Crystal record: ScHfTaO6 (P-31c)

This crystal was built from LaTiTaO6 (P-31c) by replacing La by Sc, then replacing Ti by Hf.

The geometry is from r2SCAN (VASP, 520 eV cutoff) under symmetry constraints. Single-point runs followed with the hybrid HSE06 (VASP). Values from PBEsol (VASP) and the machine-learned potential SevenNet-0 follow a separate relaxation.

Computing times, on virtual CPUs of a shared Intel Xeon server
Method | k-points | One run
r2SCAN (VASP) | 5×5×3 | 4.2 min on 2 CPUs
PBEsol (VASP) | 5×5×3 | 3.5 min on 1 CPU
TPSS (VASP) | 5×5×3 | 2.9 min on 4 CPUs
HLE17 (VASP) | 5×5×3 | 45 min on 1 CPU
DD-r2SCANH (VASP) | 3×3×2 | 8.9 min on 16 CPUs
HSE06 (VASP) | 3×3×2 | 14 min on 16 CPUs
SevenNet-0 | n/a | under 1 s on 1 CPU
One run is the wall time to compute the 18-atom cell from scratch, at fixed geometry with those k-points, plus any analysis of its bands, orbitals and charges, which differs between methods. One run of DD-r2SCANH (VASP) leaves out the run for its permittivity. Semilocal runs correct the energies, forces and stresses of HSE06 (VASP) for a coarse k-mesh, and a single run's time leaves them out.

A static permittivity above about 25 can be sensitive to the pseudopotentials for Hf and Ta. Programs then differ by 10 to 40%, and two that agree can share an error. The HSE06 k-mesh is coarse, which can put its gap about 0.05 eV off.

{"space_group": "P-31c (No. 163)", "abc_angstrom": [5.267, 5.267, 9.05], "angles": [90, 90, 120], "sites": [["O", "12i", 0.3488, 0.0115, 0.1322], ["Hf", "2c", 0.3333, 0.6667, 0.25], ["Sc", "2b", 0, 0, 0], ["Ta", "2d", 0.6667, 0.3333, 0.25]]}

Hf has 6 O at 2.07 Å; Sc has 6 O at 2.17 Å; Ta has 6 O at 1.99 Å.

At 0 K, PBEsol finds no imaginary vibration at the zone centre.

Property | r2SCAN | HSE06 | PBEsol | SevenNet-0
Band gap (eV) | 3.99 | 5.09 | 3.43 | n/a
Formation energy (eV/atom) | −3.536 | n/a | −3.307 | −3.267
Volume per atom (Å³) | 12.08 | n/a | 11.95 | 12.31
Mean static permittivity | n/a | n/a | 33.4 | n/a
Bulk modulus (GPa) | 183 | n/a | 179 | 153
Harmonic-mean electron mass (m_e) | 1.195 | 1.124 | 1.121 | n/a

In r2SCAN the gap is indirect; the valence edge is mainly O p; the conduction edge is mainly Ta d and Sc d.